Crystal record: Cu8O2SeS (F-43m)

Cu8O2SeS was modelled from Cu4OS (P-43m; itself made from Cu2O by substitution) by replacing 50% of the S by Se in an ordered pattern.

Method
We optimised the atoms and lattice with plane-wave PBEsol in Quantum ESPRESSO, keeping the symmetry. We then ran local-orbital LDA+U (SIESTA; U = 5 eV on Cu 3d) on the result. For comparison we relaxed it with the machine-learned potential SevenNet-l3i5.

Computing times, on virtual CPUs of a shared server
Method | k-points | One run
PBEsol (Quantum ESPRESSO) | 5×5×5 | 3.6 min on 6 CPUs
LDA+U (SIESTA) | 5×5×5 | not given
TPSS (VASP) | 5×5×5 | not given
SevenNet-l3i5 | n/a | under 1 s on 1 CPU
One run is the wall time to compute the 12-atom cell from scratch, at fixed geometry with those k-points, plus any analysis of its bands, orbitals and charges, which differs between methods.

A machine-learned potential finds that this structure, once disturbed, distorts and gains at least 18 meV per atom. The formation energy's elemental references include the S8 molecule.

Structure
The crystal is cubic (F-43m). Its primitive cell in POSCAR format:
Cu8O2SeS
1.0
0 -4.5978 -4.5978
-4.5978 0 -4.5978
0 4.5978 -4.5978
O Se S Cu
2 1 1 8
Direct
0 0 0
0.5 0 0.5
0.75 0.5 0.25
0.25 0.5 0.75
0.6134 0.7732 0.8402
0.1166 0.7667 0.3499
0.1598 0.2268 0.3866
0.6501 0.2333 0.8834
0.6134 0.7732 0.3866
0.1166 0.7667 0.8834
0.6134 0.2268 0.3866
0.1166 0.2333 0.8834

Stability
At 0 K, SevenNet-l3i5 finds it unstable, with imaginary vibration at the zone centre (down to 78i cm⁻¹).

Properties
Method | Band gap (eV) | Formation energy (eV/atom) | Volume per atom (Å³) | Harmonic-mean electron mass (m_e)
PBEsol | 1.18 | −0.145 | 16.20 | n/a
LDA+U | 1.50 | n/a | n/a | 0.457
SevenNet-l3i5 | n/a | −0.124 | 16.85 | n/a

In PBEsol the gap is direct in this ordered cell; the valence edge is mainly Cu d; the conduction edge is mainly Cu p.